Relaxed structures: HfGaAl

In HfGaAl, every Hf atom was replaced by Sc, Ti or Zr. Each began in the structure of HfGaAl, and the atoms and the lattice relaxed within its symmetry.

HfGaAl (P4/nmm), relaxed in vdW-DF-cx (VASP):
{"group": "P4/nmm", "origin": 2, "cell": {"a": 3.852, "c": 6.96}, "sites": [["Al", "2a", 0.25, 0.75, 0], ["Ga", "2c", 0.25, 0.25, 0.273], ["Hf", "2c", 0.25, 0.25, 0.6594]]}

ScGaAl (P4/nmm), relaxed in PBEsol (our DFT code):
{"group": "P4/nmm", "origin": 2, "cell": {"a": 3.923, "c": 6.997}, "sites": [["Al", "2a", 0.25, 0.75, 0], ["Ga", "2c", 0.25, 0.25, 0.2645], ["Sc", "2c", 0.25, 0.25, 0.6599]]}

ScGaAl (P4/nmm), relaxed in vdW-DF-cx (VASP):
{"group": "P4/nmm", "origin": 2, "cell": {"a": 3.929, "c": 7.016}, "sites": [["Al", "2a", 0.25, 0.75, 0], ["Ga", "2c", 0.25, 0.25, 0.2654], ["Sc", "2c", 0.25, 0.25, 0.6594]]}

TiGaAl (P4/nmm), relaxed in PBEsol (our DFT code):
{"group": "P4/nmm", "origin": 2, "cell": {"a": 3.745, "c": 6.778}, "sites": [["Al", "2a", 0.25, 0.75, 0], ["Ga", "2c", 0.25, 0.25, 0.2918], ["Ti", "2c", 0.25, 0.25, 0.6717]]}

TiGaAl (P4/nmm), relaxed in vdW-DF-cx (VASP):
{"group": "P4/nmm", "origin": 2, "cell": {"a": 3.751, "c": 6.8}, "sites": [["Al", "2a", 0.25, 0.75, 0], ["Ga", "2c", 0.25, 0.25, 0.2928], ["Ti", "2c", 0.25, 0.25, 0.672]]}

ZrGaAl (P4/nmm), relaxed in PBEsol (our DFT code):
{"group": "P4/nmm", "origin": 2, "cell": {"a": 3.881, "c": 6.992}, "sites": [["Al", "2a", 0.25, 0.75, 0], ["Ga", "2c", 0.25, 0.25, 0.2719], ["Zr", "2c", 0.25, 0.25, 0.6624]]}

ZrGaAl (P4/nmm), relaxed in vdW-DF-cx (VASP):
{"group": "P4/nmm", "origin": 2, "cell": {"a": 3.889, "c": 7.01}, "sites": [["Al", "2a", 0.25, 0.75, 0], ["Ga", "2c", 0.25, 0.25, 0.2724], ["Zr", "2c", 0.25, 0.25, 0.6621]]}

TiGaAl (P4/nmm), held on the lattice of HfGaAl, relaxed in r2SCAN (our DFT code):
{"group": "P4/nmm", "origin": 2, "cell": {"a": 3.865, "c": 6.958}, "sites": [["Al", "2a", 0.25, 0.75, 0], ["Ga", "2c", 0.25, 0.25, 0.2911], ["Ti", "2c", 0.25, 0.25, 0.6742]]}

TiGaAl (P4/nmm), held on the lattice of HfGaAl, relaxed in PBEsol (our DFT code):
{"group": "P4/nmm", "origin": 2, "cell": {"a": 3.848, "c": 6.944}, "sites": [["Al", "2a", 0.25, 0.75, 0], ["Ga", "2c", 0.25, 0.25, 0.294], ["Ti", "2c", 0.25, 0.25, 0.6748]]}

TiGaAl (P4/nmm), held on the lattice of HfGaAl, relaxed in vdW-DF-cx (VASP):
{"group": "P4/nmm", "origin": 2, "cell": {"a": 3.852, "c": 6.96}, "sites": [["Al", "2a", 0.25, 0.75, 0], ["Ga", "2c", 0.25, 0.25, 0.2953], ["Ti", "2c", 0.25, 0.25, 0.675]]}
